Orthorhombic Mo2Ru3Ag2Rh from first principles

Mo2Ru3Ag2Rh was derived from Mo2Ru3Ir2Rh (Amm2; itself made from MoRu3 by substitution) by replacing Ir by Ag.

Method
We optimised the atoms and lattice with plane-wave r2SCAN, keeping the symmetry. For comparison we relaxed it with the hybrid HSE06 and PBEsol.

Computing times, on virtual CPUs of a shared AMD EPYC server
Method | k-points | One run
r2SCAN | 8×7×7 | 95 s on 1 CPU
PBEsol | 8×7×7 | 64 s on 1 CPU
r2SCAN+SOC | 8×7×7 | 1.7 min on 2 CPUs
HSE03+SOC | 7×6×6 | 3.5 min on 16 CPUs
HSE06 | 7×6×6 | 81 s on 6 CPUs
One run is the wall time to compute the 8-atom cell from scratch, at fixed geometry with those k-points, plus any analysis of its bands, orbitals and charges, which differs between methods.

The resistivity is only the part that phonons cause in a perfect, ordered crystal, by the Boltzmann equation with harmonic phonons and no thermal expansion. In tests, half of 74 compounds measured 1.1 to 2 times r2SCAN's value, or 1.2 to 2.1 times PBEsol's, in part from their defects. A quarter measured more, carbides often several times as much, and a few about a third less than was computed. The mean over directions is the inverse of the mean conductivity, and is near a polycrystal's value. HSE06 tends to make a metal's bands too wide and its moments too large, so a GGA is often nearer to measurement.

Structure
{"space_group": "Amm2 (No. 38)", "abc_angstrom": [4.403, 5.494, 9.773], "angles": [90, 90, 90], "sites": [["Mo", "2b", 0.5, 0, 0.673], ["Mo", "2a", 0, 0, 0.3113], ["Ru", "2a", 0, 0, 0.8304], ["Ru", "4d", 0, 0.2474, 0.0866], ["Rh", "2b", 0.5, 0, 0.1681], ["Ag", "4e", 0.5, 0.248, 0.422]]}

Properties
Method | Formation energy (eV/atom) | Volume per atom (Å³) | Resistivity from phonons at 300 K (mean over directions), in μΩ cm | Bulk modulus (GPa)
r2SCAN | 0.274 | 14.78 | 30.0 | n/a
HSE06 | 0.307 | 14.62 | n/a | n/a
PBEsol | 0.241 | 14.49 | 25.4 | 248

It has no band gap in r2SCAN, and the states at the Fermi level are mainly Ru d and Mo d. It has none in HSE03+SOC or HSE06 either.

Stability
At 0 K, r2SCAN finds no imaginary vibration in a supercell of 96 atoms. In r2SCAN it is unstable against its elements.